Monoclinic WMoGeSi3 from first principles

The starting structure is that of WSi2 (I4/mmm), with 1/2 of the W replaced by Mo and 1/4 of the Si replaced by Ge in one ordered arrangement.

PBEsol: plane-wave DFT (VASP), gave the structure
PET-MAD-S 1.6: machine-learned potential, relaxed for itself

Computing times, on virtual CPUs of a shared server
Method | k-points | One run
PBEsol (VASP) | 12×12×6 | not given
r2SCAN (GPAW) | 12×12×6 | 7.4 min on 8 CPUs
PET-MAD-S 1.6 | n/a | under 1 s on 1 CPU
One run is the wall time to compute the 6-atom cell from scratch, at fixed geometry with those k-points, plus any analysis of its bands, orbitals and charges, which differs between methods.

The density of states is a broadened average over interpolated bands, and can be 20% or more from the value at the Fermi level itself.

The crystal is monoclinic (Cm). Its primitive cell in JSON:
{"lattice_angstrom": [[-3.4221, -3.0175, 0.0], [-4.5625, 0.0, 0.0], [2.2761, 0.8602, -5.978]], "species": ["Si", "Si", "Si", "Ge", "Mo", "W"], "fractional": [[0.3353, 0.3353, 0.6627], [0.664, 0.664, 0.3302], [0.3368, 0.3368, 0.1729], [0.6665, 0.6665, 0.8352], [0.9996, 0.9996, 0.003], [0.9979, 0.9979, 0.496]]}

Formation energy (eV/atom): PBEsol gives −0.413, PET-MAD-S 1.6 gives −0.270
Volume per atom (Å³): PBEsol gives 13.72, PET-MAD-S 1.6 gives 13.73
Bulk modulus (GPa): PET-MAD-S 1.6 gives 188
Density of states at E_F (states/eV per atom): PBEsol gives 0.10

It has no band gap in PBEsol, and the states at the Fermi level are mainly Mo d and W d.

At 0 K, PET-MAD-S 1.6 finds no imaginary vibration in a supercell of 48 atoms.